Relaxed structures: HfSn2Pt2S10

In HfSn2Pt2S10, one Sn atom in 6 (site 1 of 2) was replaced by Al, Ga or Sb. All runs used one cell of 45 atoms, in which the atoms and the lattice relaxed.

HfSn2Pt2S10 (P3m1), relaxed in r2SCAN+rVV10+SOC:
{"group": "P3m1", "cell": {"a": 3.605, "c": 28.125}, "sites": [["Hf", "1a", 0, 0, 0.9866], ["Pt", "1a", 0, 0, 0.6123], ["Pt", "1a", 0, 0, 0.7892], ["S", "1b", "1/3", "2/3", 0.1459], ["S", "1b", "1/3", "2/3", 0.3605], ["S", "1b", "1/3", "2/3", 0.5695], ["S", "1b", "1/3", "2/3", 0.7468], ["S", "1b", "1/3", "2/3", 0.9351], ["S", "1c", "2/3", "1/3", 0.0381], ["S", "1c", "2/3", "1/3", 0.2514], ["S", "1c", "2/3", "1/3", 0.466], ["S", "1c", "2/3", "1/3", 0.6548], ["S", "1c", "2/3", "1/3", 0.8321], ["Sn", "1a", 0, 0, 0.1986], ["Sn", "1a", 0, 0, 0.4133]]}

Al substituting for Sn (site 1 of 2) in HfSn2Pt2S10 (P3m1), 1 in 6, relaxed in r2SCAN+rVV10:
{"group": "P31m", "cell": {"a": 6.241, "c": 27.277}, "sites": [["Al", "1a", 0, 0, 0.4203], ["Hf", "1a", 0, 0, 0.9867], ["Hf", "2b", "1/3", "2/3", 0.9866], ["Pt", "1a", 0, 0, 0.6042], ["Pt", "1a", 0, 0, 0.7836], ["Pt", "2b", "1/3", "2/3", 0.6042], ["Pt", "2b", "1/3", "2/3", 0.7836], ["S", "3c", 0, 0.3196, 0.4726], ["S", "3c", 0, 0.3332, 0.6481], ["S", "3c", 0, 0.3333, 0.8279], ["S", "3c", 0, 0.3333, 0.0396], ["S", "3c", 0, 0.3336, 0.2592], ["S", "3c", 0, 0.6665, 0.5604], ["S", "3c", 0, 0.6667, 0.74], ["S", "3c", 0, 0.6667, 0.9332], ["S", "3c", 0, 0.6668, 0.1503], ["S", "3c", 0, 0.682, 0.3693], ["Sn", "1a", 0, 0, 0.2051], ["Sn", "2b", "1/3", "2/3", 0.205], ["Sn", "2b", "1/3", "2/3", 0.4198]]}

Al substituting for Sn (site 1 of 2) in HfSn2Pt2S10 (P3m1), 1 in 6, relaxed in rVV10:
{"group": "P31m", "cell": {"a": 6.351, "c": 27.116}, "sites": [["Al", "1a", 0, 0, 0.5822], ["Hf", "1a", 0, 0, 0.0126], ["Hf", "2b", "1/3", "2/3", 0.0126], ["Pt", "1a", 0, 0, 0.2146], ["Pt", "1a", 0, 0, 0.3956], ["Pt", "2b", "1/3", "2/3", 0.2146], ["Pt", "2b", "1/3", "2/3", 0.3956], ["S", "3c", 0, 0.3158, 0.6344], ["S", "3c", 0, 0.333, 0.8512], ["S", "3c", 0, 0.3333, 0.2593], ["S", "3c", 0, 0.3333, 0.0665], ["S", "3c", 0, 0.3335, 0.4405], ["S", "3c", 0, 0.6663, 0.7395], ["S", "3c", 0, 0.6667, 0.1694], ["S", "3c", 0, 0.6667, 0.9591], ["S", "3c", 0, 0.6668, 0.3507], ["S", "3c", 0, 0.6825, 0.5289], ["Sn", "1a", 0, 0, 0.795], ["Sn", "2b", "1/3", "2/3", 0.5827], ["Sn", "2b", "1/3", "2/3", 0.7952]]}

Al substituting for Sn (site 1 of 2) in HfSn2Pt2S10 (P3m1), 1 in 6, relaxed in r2SCAN+rVV10+SOC:
{"group": "P31m", "cell": {"a": 6.237, "c": 27.321}, "sites": [["Al", "1a", 0, 0, 0.42], ["Hf", "1a", 0, 0, 0.9869], ["Hf", "2b", "1/3", "2/3", 0.9869], ["Pt", "1a", 0, 0, 0.6039], ["Pt", "1a", 0, 0, 0.784], ["Pt", "2b", "1/3", "2/3", 0.604], ["Pt", "2b", "1/3", "2/3", 0.784], ["S", "3c", 0, 0.3196, 0.4722], ["S", "3c", 0, 0.3332, 0.6478], ["S", "3c", 0, 0.3333, 0.8283], ["S", "3c", 0, 0.3333, 0.0397], ["S", "3c", 0, 0.3336, 0.2591], ["S", "3c", 0, 0.6665, 0.5601], ["S", "3c", 0, 0.6667, 0.7404], ["S", "3c", 0, 0.6667, 0.9336], ["S", "3c", 0, 0.6669, 0.1504], ["S", "3c", 0, 0.6819, 0.369], ["Sn", "1a", 0, 0, 0.205], ["Sn", "2b", "1/3", "2/3", 0.2049], ["Sn", "2b", "1/3", "2/3", 0.4195]]}

Ga substituting for Sn (site 1 of 2) in HfSn2Pt2S10 (P3m1), 1 in 6, relaxed in r2SCAN+rVV10:
{"group": "P31m", "cell": {"a": 6.245, "c": 27.266}, "sites": [["Ga", "1a", 0, 0, 0.42], ["Hf", "1a", 0, 0, 0.9865], ["Hf", "2b", "1/3", "2/3", 0.9865], ["Pt", "1a", 0, 0, 0.6044], ["Pt", "1a", 0, 0, 0.7836], ["Pt", "2b", "1/3", "2/3", 0.6045], ["Pt", "2b", "1/3", "2/3", 0.7836], ["S", "3c", 0, 0.3233, 0.4737], ["S", "3c", 0, 0.3331, 0.6482], ["S", "3c", 0, 0.3333, 0.8278], ["S", "3c", 0, 0.3333, 0.0394], ["S", "3c", 0, 0.3336, 0.2588], ["S", "3c", 0, 0.6663, 0.5606], ["S", "3c", 0, 0.6666, 0.74], ["S", "3c", 0, 0.6667, 0.933], ["S", "3c", 0, 0.6668, 0.15], ["S", "3c", 0, 0.6775, 0.369], ["Sn", "1a", 0, 0, 0.2047], ["Sn", "2b", "1/3", "2/3", 0.2046], ["Sn", "2b", "1/3", "2/3", 0.4204]]}

Ga substituting for Sn (site 1 of 2) in HfSn2Pt2S10 (P3m1), 1 in 6, relaxed in rVV10:
{"group": "P31m", "cell": {"a": 6.358, "c": 27.109}, "sites": [["Ga", "1a", 0, 0, 0.5831], ["Hf", "1a", 0, 0, 0.0125], ["Hf", "2b", "1/3", "2/3", 0.0125], ["Pt", "1a", 0, 0, 0.2147], ["Pt", "1a", 0, 0, 0.3957], ["Pt", "2b", "1/3", "2/3", 0.2147], ["Pt", "2b", "1/3", "2/3", 0.3956], ["S", "3c", 0, 0.3226, 0.6351], ["S", "3c", 0, 0.3332, 0.8512], ["S", "3c", 0, 0.3333, 0.0664], ["S", "3c", 0, 0.3333, 0.2594], ["S", "3c", 0, 0.3337, 0.4406], ["S", "3c", 0, 0.6664, 0.7396], ["S", "3c", 0, 0.6667, 0.9591], ["S", "3c", 0, 0.6667, 0.1695], ["S", "3c", 0, 0.6668, 0.3509], ["S", "3c", 0, 0.677, 0.5277], ["Sn", "1a", 0, 0, 0.7951], ["Sn", "2b", "1/3", "2/3", 0.5822], ["Sn", "2b", "1/3", "2/3", 0.7952]]}

Ga substituting for Sn (site 1 of 2) in HfSn2Pt2S10 (P3m1), 1 in 6, relaxed in r2SCAN+rVV10+SOC:
{"group": "P31m", "cell": {"a": 6.242, "c": 27.311}, "sites": [["Ga", "1a", 0, 0, 0.4197], ["Hf", "1a", 0, 0, 0.9867], ["Hf", "2b", "1/3", "2/3", 0.9867], ["Pt", "1a", 0, 0, 0.6041], ["Pt", "1a", 0, 0, 0.7838], ["Pt", "2b", "1/3", "2/3", 0.6042], ["Pt", "2b", "1/3", "2/3", 0.7839], ["S", "3c", 0, 0.3233, 0.4733], ["S", "3c", 0, 0.3331, 0.648], ["S", "3c", 0, 0.3333, 0.8281], ["S", "3c", 0, 0.3333, 0.0395], ["S", "3c", 0, 0.3335, 0.2588], ["S", "3c", 0, 0.6663, 0.5604], ["S", "3c", 0, 0.6666, 0.7402], ["S", "3c", 0, 0.6667, 0.9334], ["S", "3c", 0, 0.6668, 0.1501], ["S", "3c", 0, 0.6775, 0.3687], ["Sn", "1a", 0, 0, 0.2048], ["Sn", "2b", "1/3", "2/3", 0.2047], ["Sn", "2b", "1/3", "2/3", 0.4201]]}

Sb substituting for Sn (site 1 of 2) in HfSn2Pt2S10 (P3m1), 1 in 6, relaxed in r2SCAN+rVV10:
{"group": "P31m", "cell": {"a": 6.254, "c": 28.127}, "sites": [["Hf", "1a", 0, 0, 0.0138], ["Hf", "2b", "1/3", "2/3", 0.0139], ["Pt", "1a", 0, 0, 0.2108], ["Pt", "1a", 0, 0, 0.3867], ["Pt", "2b", "1/3", "2/3", 0.2108], ["Pt", "2b", "1/3", "2/3", 0.3866], ["S", "3c", 0, 0.3333, 0.0653], ["S", "3c", 0, 0.3334, 0.253], ["S", "3c", 0, 0.3335, 0.4294], ["S", "3c", 0, 0.3335, 0.8548], ["S", "3c", 0, 0.3411, 0.6401], ["S", "3c", 0, 0.6601, 0.5331], ["S", "3c", 0, 0.6666, 0.9624], ["S", "3c", 0, 0.6667, 0.1681], ["S", "3c", 0, 0.6668, 0.3444], ["S", "3c", 0, 0.6668, 0.7494], ["Sb", "1a", 0, 0, 0.5868], ["Sn", "1a", 0, 0, 0.8022], ["Sn", "2b", "1/3", "2/3", 0.5865], ["Sn", "2b", "1/3", "2/3", 0.8021]]}

Sb substituting for Sn (site 1 of 2) in HfSn2Pt2S10 (P3m1), 1 in 6, relaxed in rVV10:
{"group": "P31m", "cell": {"a": 6.37, "c": 27.728}, "sites": [["Hf", "1a", 0, 0, 0.0136], ["Hf", "2b", "1/3", "2/3", 0.0136], ["Pt", "1a", 0, 0, 0.211], ["Pt", "1a", 0, 0, 0.3879], ["Pt", "2b", "1/3", "2/3", 0.211], ["Pt", "2b", "1/3", "2/3", 0.3878], ["S", "3c", 0, 0.3333, 0.066], ["S", "3c", 0, 0.3334, 0.2546], ["S", "3c", 0, 0.3337, 0.4319], ["S", "3c", 0, 0.3338, 0.8558], ["S", "3c", 0, 0.3429, 0.6415], ["S", "3c", 0, 0.6596, 0.5307], ["S", "3c", 0, 0.6667, 0.9614], ["S", "3c", 0, 0.6667, 0.1671], ["S", "3c", 0, 0.6668, 0.3443], ["S", "3c", 0, 0.667, 0.7468], ["Sb", "1a", 0, 0, 0.5867], ["Sn", "1a", 0, 0, 0.8014], ["Sn", "2b", "1/3", "2/3", 0.586], ["Sn", "2b", "1/3", "2/3", 0.8012]]}

Sb substituting for Sn (site 1 of 2) in HfSn2Pt2S10 (P3m1), 1 in 6, relaxed in r2SCAN+rVV10+SOC:
{"group": "P31m", "cell": {"a": 6.25, "c": 28.156}, "sites": [["Hf", "1a", 0, 0, 0.0137], ["Hf", "2b", "1/3", "2/3", 0.0137], ["Pt", "1a", 0, 0, 0.2106], ["Pt", "1a", 0, 0, 0.3869], ["Pt", "2b", "1/3", "2/3", 0.2106], ["Pt", "2b", "1/3", "2/3", 0.3868], ["S", "3c", 0, 0.3332, 0.7495], ["S", "3c", 0, 0.3332, 0.3445], ["S", "3c", 0, 0.3333, 0.1679], ["S", "3c", 0, 0.3333, 0.9623], ["S", "3c", 0, 0.3399, 0.5333], ["S", "3c", 0, 0.659, 0.6402], ["S", "3c", 0, 0.6665, 0.8548], ["S", "3c", 0, 0.6665, 0.4296], ["S", "3c", 0, 0.6666, 0.2529], ["S", "3c", 0, 0.6667, 0.0651], ["Sb", "1a", 0, 0, 0.5869], ["Sn", "1a", 0, 0, 0.8022], ["Sn", "2b", "1/3", "2/3", 0.5867], ["Sn", "2b", "1/3", "2/3", 0.8021]]}
